Relaxed structures: CsAuI3

Biaxial strain was applied to CsAuI3 in the (100) plane. Positive strain is tensile. The atoms and the rest of the lattice relaxed, so that the only stress is the imposed one.

CsAuI3 (I4/mmm), -2.4% biaxial strain in the (100) plane, relaxed in PBE (VASP):
{"group": "Immm", "cell": {"a": 8.262, "b": 8.634, "c": 12.213}, "sites": [["Au", "2a", 0, 0, 0], ["Au", "2c", 0, 0, 0.5], ["Cs", "4j", 0, 0.5, 0.2483], ["I", "4i", 0, 0, 0.2861], ["I", "8n", 0.2304, 0.2222, 0]]}

CsAuI3 (I4/mmm), -1.2% biaxial strain in the (100) plane, relaxed in PBE (VASP):
{"group": "Immm", "cell": {"a": 8.364, "b": 8.547, "c": 12.363}, "sites": [["Au", "2a", 0, 0, 0], ["Au", "2c", 0, 0, 0.5], ["Cs", "4j", 0, 0.5, 0.2494], ["I", "4i", 0, 0, 0.2885], ["I", "8n", 0.2279, 0.2238, 0]]}

CsAuI3 (I4/mmm), +1.2% biaxial strain in the (100) plane, relaxed in PBE (VASP):
{"group": "Immm", "cell": {"a": 8.39, "b": 8.567, "c": 12.663}, "sites": [["Au", "2a", 0, 0, 0], ["Au", "2c", 0, 0, 0.5], ["Cs", "4j", 0, 0.5, 0.2501], ["I", "4i", 0, 0, 0.2932], ["I", "8n", 0.227, 0.223, 0]]}

CsAuI3 (I4/mmm), +2.4% biaxial strain in the (100) plane, relaxed in PBE (VASP):
{"group": "Immm", "cell": {"a": 8.322, "b": 8.669, "c": 12.813}, "sites": [["Au", "2a", 0, 0, 0], ["Au", "2c", 0, 0, 0.5], ["Cs", "4j", 0, 0.5, 0.2509], ["I", "4i", 0, 0, 0.2955], ["I", "8n", 0.2285, 0.2206, 0]]}

CsAuI3 (I4/mmm), +2.4% biaxial strain in the (100) plane, other dimensions held, relaxed in PBE (VASP):
{"group": "Immm", "cell": {"a": 8.465, "b": 8.669, "c": 12.813}, "sites": [["Au", "2a", 0, 0, 0], ["Au", "2c", 0, 0, 0.5], ["Cs", "4j", 0, 0.5, 0.2502], ["I", "4i", 0, 0, 0.296], ["I", "8n", 0.225, 0.2203, 0]]}
